Relaxed structures: Au3In4Sn2

One point defect at a time was put into Au3In4Sn2: Au vacancy (next to 4 In and 4 Sn); C interstitial. The perfect cell has 45 atoms. Its lattice was held, and the atoms relaxed.

A neutral Au vacancy (next to 4 In and 4 Sn) in Au3In4Sn2 (I-4m2), 45-atom cell, relaxed in r2SCAN:
{"group": "I-4", "cell": {"a": 10.444, "c": 19.947}, "sites": [["Au", "4e", 0, 0, 0.1677], ["Au", "8g", 0.0954, 0.2985, 0.0002], ["Au", "8g", 0.099, 0.2992, 0.334], ["Au", "8g", 0.1002, 0.2995, 0.6661], ["In", "2c", 0, 0.5, 0.25], ["In", "2d", 0, 0.5, 0.75], ["In", "4f", 0, 0.5, 0.5843], ["In", "8g", 0.0933, 0.8107, 0.4215], ["In", "8g", 0.1006, 0.7998, 0.7484], ["In", "8g", 0.1008, 0.7995, 0.2509], ["In", "8g", 0.1049, 0.8013, 0.0856], ["Sn", "4f", 0, 0.5, 0.083], ["Sn", "8g", 0.0943, 0.808, 0.5772], ["Sn", "8g", 0.1032, 0.8021, 0.9158]]}

A neutral Au vacancy (next to 4 In and 4 Sn) in Au3In4Sn2 (I-4m2), 45-atom cell, relaxed in PBEsol:
{"group": "I-4", "cell": {"a": 10.385, "c": 19.844}, "sites": [["Au", "4e", 0, 0, 0.1675], ["Au", "8g", 0.0965, 0.2991, 0.0001], ["Au", "8g", 0.0991, 0.2989, 0.3341], ["Au", "8g", 0.1, 0.2994, 0.666], ["In", "2c", 0, 0.5, 0.25], ["In", "2d", 0, 0.5, 0.75], ["In", "4f", 0, 0.5, 0.5842], ["In", "8g", 0.0938, 0.8101, 0.4212], ["In", "8g", 0.1006, 0.7995, 0.7485], ["In", "8g", 0.1007, 0.7994, 0.2508], ["In", "8g", 0.1044, 0.8009, 0.0852], ["Sn", "4f", 0, 0.5, 0.0831], ["Sn", "8g", 0.0941, 0.8088, 0.5773], ["Sn", "8g", 0.1029, 0.8018, 0.9159]]}

A neutral C interstitial in Au3In4Sn2 (I-4m2), 45-atom cell, relaxed in r2SCAN:
46
Lattice="-4.6708 -9.3416 0 9.3416 -4.6708 0 -2.3354 7.0062 9.9734" pbc="T T T"
Sn 4.84 -11.66 1.549
Sn 0.033 -2.338 1.6
Sn 4.642 -2.293 1.61
In -2.383 -9.334 1.72
In 2.152 -9.269 1.735
Sn 0.004 -6.995 1.658
Sn 4.613 -6.914 1.711
In -2.194 -4.734 1.664
In 2.397 -4.696 1.716
In 7.013 -4.657 1.661
Au -2.318 -2.395 3.245
Au 7.007 -2.292 3.229
Au 2.344 -2.352 3.306
Au -2.288 -7.021 3.404
Au 2.289 -6.974 3.429
In -2.318 0.003 4.845
In 4.702 -7.041 4.95
In -0.008 -2.36 4.937
In 4.682 -2.334 4.947
In -0.023 2.373 4.913
In 2.328 -9.363 5.001
In -2.312 -4.669 4.992
In 2.314 -4.629 5.016
In 2.358 -0.036 4.972
In 0.005 -7.007 5.078
Au 4.726 -4.696 6.52
Au -0.036 0.027 6.511
Au -4.654 -4.674 6.62
Au 0.009 -4.627 6.719
Au 4.681 -0.073 6.681
Sn -0.199 -2.245 8.25
In -2.313 0.001 8.236
In 2.303 0.083 8.182
Sn 0.063 2.323 8.238
In 2.423 -4.653 8.276
In -2.363 -4.634 8.291
Sn 4.823 -2.488 8.325
Sn -4.732 -2.32 8.251
Sn 4.665 2.334 8.309
In -2.305 4.672 8.276
C 3.57 -3.379 9.948
Au 1.875 -1.99 9.947
Au -2.161 2.33 9.944
Au 6.969 2.336 9.945
Au -2.507 -2.283 9.958
Au 2.353 2.385 9.957

A neutral C interstitial in Au3In4Sn2 (I-4m2), 45-atom cell, relaxed in PBEsol:
46
Lattice="-4.6441 -9.2882 0 9.2882 -4.6441 0 -2.3221 6.9662 9.9222" pbc="T T T"
Sn 4.788 -11.604 1.566
Sn -0.001 -6.953 1.645
Sn 0.031 -2.32 1.603
Sn 4.62 -2.287 1.605
In -2.362 -9.278 1.701
In 2.156 -9.223 1.714
Sn 4.594 -6.888 1.689
In -2.192 -4.697 1.667
In 2.377 -4.665 1.698
In 6.969 -4.632 1.651
Au -2.311 -2.372 3.238
Au 6.973 -2.281 3.216
Au 2.334 -2.334 3.287
Au -2.277 -6.981 3.385
Au 2.282 -6.936 3.388
In -2.311 0.006 4.832
In 4.667 -6.992 4.927
In -0.006 -2.341 4.911
In 4.66 -2.318 4.921
In 2.342 -0.033 4.947
In -0.019 2.36 4.897
In 2.318 -9.304 4.968
In 0.011 -6.964 5.037
In -2.301 -4.64 4.968
In 2.304 -4.606 4.982
Au 4.689 -4.662 6.5
Au -0.035 0.028 6.49
Au -4.631 -4.641 6.59
Au 4.656 -0.058 6.634
Au 0.009 -4.603 6.671
In 2.295 0.077 8.143
In -2.348 -4.613 8.247
In 2.395 -4.626 8.241
Sn -4.699 -2.3 8.219
Sn -0.19 -2.237 8.199
In -2.308 0.009 8.201
Sn 0.053 2.312 8.201
In -2.296 4.648 8.232
Sn 4.773 -2.448 8.279
Sn 4.638 2.326 8.26
C 3.573 -3.392 9.917
Au -2.471 -2.276 9.906
Au 1.899 -2.017 9.879
Au -2.169 2.325 9.896
Au 6.931 2.319 9.896
Au 2.336 2.362 9.903
